Relaxed structures: MgAl2C2

Films of MgAl2C2 with (10-11) faces were cut to different thicknesses. Each has the bulk's composition, and bare surfaces. The in-plane lattice was held at the bulk's, and all atoms relaxed.

The (10-11) surface of MgAl2C2 (P-3m1), 5.2 Å film, relaxed in r2SCAN (VASP):
10
Lattice="3.3694 0 0 -1.6847 6.4673 0 0 0 17.2812" pbc="T T F"
Al 0 5.018 6.703
C 1.685 5.929 7.08
Mg 1.685 1.449 7.269
C 0 3.16 7.551
Al 1.685 3.933 8.264
Al 0 0.003 9.017
C 1.685 0.775 9.73
Mg 0 2.486 10.012
C 1.685 4.474 10.201
Al 0 5.385 10.578

The (10-11) surface of MgAl2C2 (P-3m1), 5.2 Å film, relaxed in PBE (VASP):
10
Lattice="3.3899 0 0 -1.6949 6.518 0 0 0 17.2812" pbc="T T F"
Al 0 5.066 6.696
C 1.695 5.991 7.053
Mg 1.695 1.469 7.248
C 0 3.19 7.54
Al 1.695 3.957 8.279
Al 0 0.009 9.003
C 1.695 0.776 9.741
Mg 0 2.497 10.033
C 1.695 4.493 10.228
Al 0 5.418 10.585

The (10-11) surface of MgAl2C2 (P-3m1), 7.9 Å film, relaxed in r2SCAN (VASP):
15
Lattice="3.3694 0 0 -1.6847 6.4673 0 0 0 19.9021" pbc="T T F"
Al 0 5.017 6.698
C 1.685 5.911 7.137
Mg 1.685 1.421 7.325
C 0 3.151 7.532
Al 1.685 3.941 8.216
Al 1.685 6.398 9.102
C 1.685 0.783 9.745
Mg 0 2.624 9.951
C 1.685 4.464 10.157
Al 0 5.317 10.801
Al 1.685 1.306 11.686
C 0 2.096 12.37
Mg 1.685 3.826 12.577
C 0 5.803 12.765
Al 0 0.23 13.204

The (10-11) surface of MgAl2C2 (P-3m1), 7.9 Å film, relaxed in PBE (VASP):
15
Lattice="3.3899 0 0 -1.6949 6.518 0 0 0 19.9021" pbc="T T F"
Al 0 5.064 6.678
C 1.695 5.965 7.112
Mg 1.695 1.439 7.311
C 0 3.179 7.511
Al 1.695 3.972 8.21
Al 1.695 6.45 9.091
C 1.695 0.79 9.738
Mg 0 2.644 9.951
C 1.695 4.498 10.164
Al 0 5.356 10.811
Al 1.695 1.316 11.692
C 0 2.109 12.391
Mg 1.695 3.849 12.591
C 0 5.841 12.79
Al 0 0.224 13.224

The (10-11) surface of MgAl2C2 (P-3m1), 10.5 Å film, relaxed in r2SCAN (VASP):
20
Lattice="3.3694 0 0 -1.6847 6.4673 0 0 0 22.5229" pbc="T T F"
Al 0 5.014 6.709
C 1.685 5.913 7.148
Mg 1.685 1.421 7.319
C 0 3.145 7.533
Al 1.685 3.93 8.227
Al 1.685 6.401 9.109
C 1.685 0.777 9.78
Mg 0 2.612 9.992
C 1.685 4.455 10.157
Al 0 5.316 10.783
Al 1.685 1.243 11.74
C 0 2.104 12.366
Mg 1.685 3.947 12.531
C 0 5.782 12.743
Al 0 0.158 13.414
Al 0 2.629 14.296
C 1.685 3.414 14.989
Mg 0 5.138 15.204
C 0 0.646 15.375
Al 1.685 1.545 15.814

The (10-11) surface of MgAl2C2 (P-3m1), 10.5 Å film, relaxed in PBE (VASP):
20
Lattice="3.3899 0 0 -1.6949 6.518 0 0 0 22.5229" pbc="T T F"
Al 0 5.063 6.682
C 1.695 5.97 7.115
Mg 1.695 1.441 7.293
C 0 3.175 7.504
Al 1.695 3.961 8.215
Al 1.695 6.457 9.088
C 1.695 0.785 9.769
Mg 0 2.634 9.989
C 1.695 4.49 10.155
Al 0 5.358 10.78
Al 1.695 1.253 11.742
C 0 2.12 12.368
Mg 1.695 3.976 12.534
C 0 5.826 12.754
Al 0 0.153 13.434
Al 0 2.65 14.308
C 1.695 3.436 15.019
Mg 0 5.169 15.23
C 0 0.641 15.408
Al 1.695 1.548 15.841
